Relaxed structures: TiGe2TaO6

Hydrostatic pressure was applied to TiGe2TaO6. The atoms and the lattice relaxed at each pressure.

TiGe2TaO6 (Fm-3m), at 4 GPa, relaxed in PBEsol (GPAW):
{"group": "Fm-3m", "cell": {"a": 7.783}, "sites": [["Ge", "8c", 0.25, 0.25, 0.25], ["O", "24e", 0, 0, 0.2478], ["Ta", "4b", 0, 0, 0.5], ["Ti", "4a", 0, 0, 0]]}

TiGe2TaO6 (Fm-3m), at 8 GPa, relaxed in PBEsol (GPAW):
{"group": "Fm-3m", "cell": {"a": 7.737}, "sites": [["Ge", "8c", 0.25, 0.25, 0.25], ["O", "24e", 0, 0, 0.2476], ["Ta", "4b", 0, 0, 0.5], ["Ti", "4a", 0, 0, 0]]}

TiGe2TaO6 (Fm-3m), at 16 GPa, relaxed in PBEsol (GPAW):
{"group": "Fm-3m", "cell": {"a": 7.655}, "sites": [["Ge", "8c", 0.25, 0.25, 0.25], ["O", "24e", 0, 0, 0.2472], ["Ta", "4b", 0, 0, 0.5], ["Ti", "4a", 0, 0, 0]]}
